Relaxed structures: HfNi

The outermost plane of Hf on both faces of a (010) film of HfNi was replaced by Ti or Zr. The film has 12 atoms in its cell. They relaxed, at the in-plane lattice that an earlier step gave it.

A (010) film of HfNi, about 15 Å thick, relaxed in PBEsol (Quantum ESPRESSO):
12
Lattice="4.0183 0 0 0 3.1997 0 0 0 25.4378" pbc="T T F"
Hf 3.014 1.6 6.549
Ni 1.005 0 7.019
Ni 3.014 0 8.632
Hf 1.005 1.6 9.194
Hf 3.014 0 11.356
Ni 1.005 1.6 11.895
Ni 3.014 1.6 13.542
Hf 1.005 0 14.081
Hf 3.014 1.6 16.244
Ni 1.005 0 16.806
Ni 3.014 0 18.419
Hf 1.005 1.6 18.889

A (010) film of HfNi, about 15 Å thick, with Ti for the outermost Hf, relaxed in PBEsol (Quantum ESPRESSO):
12
Lattice="4.0183 0 0 0 3.1997 0 0 0 25.2901" pbc="T T F"
Ti 3.014 1.6 6.67
Ni 1.005 0 7.018
Ni 3.014 0 8.547
Hf 1.005 1.6 9.136
Hf 3.014 0 11.284
Ni 1.005 1.6 11.827
Ni 3.014 1.6 13.463
Hf 1.005 0 14.006
Hf 3.014 1.6 16.154
Ni 1.005 0 16.743
Ni 3.014 0 18.272
Ti 1.005 1.6 18.62

A (010) film of HfNi, about 15 Å thick, with Zr for the outermost Hf, relaxed in PBEsol (Quantum ESPRESSO):
12
Lattice="4.0183 0 0 0 3.1997 0 0 0 25.2901" pbc="T T F"
Zr 3.014 1.6 6.435
Ni 1.005 0 6.956
Ni 3.014 0 8.561
Hf 1.005 1.6 9.123
Hf 3.014 0 11.281
Ni 1.005 1.6 11.824
Ni 3.014 1.6 13.467
Hf 1.005 0 14.01
Hf 3.014 1.6 16.167
Ni 1.005 0 16.729
Ni 3.014 0 18.334
Zr 1.005 1.6 18.855
